Computed properties of Sc4BAs2 (I4/mmm)

Sc4BAs2 was built from Sc4BSb2 (I4/mmm) by replacing Sb by As.

VASP relaxed the cell in r2SCAN, with PBE PAW potentials (B, Sc_sv, As), a 520 eV cutoff, Gaussian smearing of 0.1 eV. That geometry also served for the hybrid HSE06 (VASP). A copy was also relaxed with PBEsol (GPAW) and the machine-learned potential PET-OMAD-S.

Computing times, on virtual CPUs of a shared Intel Xeon server
Method | k-points | One run
r2SCAN (VASP) | 8×8×8 | not given
r2SCAN (GPAW) | 8×8×8 | 40 min on 8 CPUs
PBEsol (GPAW) | 8×8×8 | 12 min on 8 CPUs
revTPSS (VASP) | 8×8×8 | not given
SCAN+rVV10 (VASP) | 8×8×8 | not given
HSE06 (VASP) | 8×8×8 | not given
PET-OMAD-S | n/a | under 1 s on 1 CPU
One run is the wall time to compute the 7-atom cell from scratch, at fixed geometry with those k-points, plus any analysis of its bands, orbitals and charges, which differs between methods. HSE06 (VASP) takes its exact exchange from every second k-point along each axis.

HSE06 tends to make a metal's bands too wide and its moments too large, so a GGA is often nearer to measurement. The density of states is a broadened average over interpolated bands, and can be 20% or more from the value at the Fermi level itself.

Method | Formation energy (eV/atom) | Volume per atom (Å³) | Bulk modulus (GPa) | Density of states at E_F (states/eV per atom)
r2SCAN | −0.963 | 19.69 | n/a | 0.60
HSE06 | n/a | n/a | n/a | 0.47
PBEsol | −0.854 | 19.04 | n/a | 0.62
PET-OMAD-S | −0.865 | 19.04 | 83 | n/a

It has no band gap in r2SCAN, and the states at the Fermi level are mainly Sc d. It has none in HSE06 either.

At 0 K, PET-OMAD-S finds no imaginary vibration in a supercell of 28 atoms.

The crystal is tetragonal (I4/mmm). Its primitive cell in JSON:
{"lattice_angstrom": [[0.0, -4.4353, 0.0], [0.0, 0.0, -4.4353], [7.0048, -2.2177, 2.2177]], "species": ["B", "Sc", "Sc", "Sc", "Sc", "As", "As"], "fractional": [[0.0, 0.0, 0.0], [0.5, 0.0, 0.0], [0.0, 0.5, 0.0], [0.1667, 0.8333, 0.6666], [0.8333, 0.1667, 0.3334], [0.3608, 0.6392, 0.2785], [0.6392, 0.3608, 0.7215]]}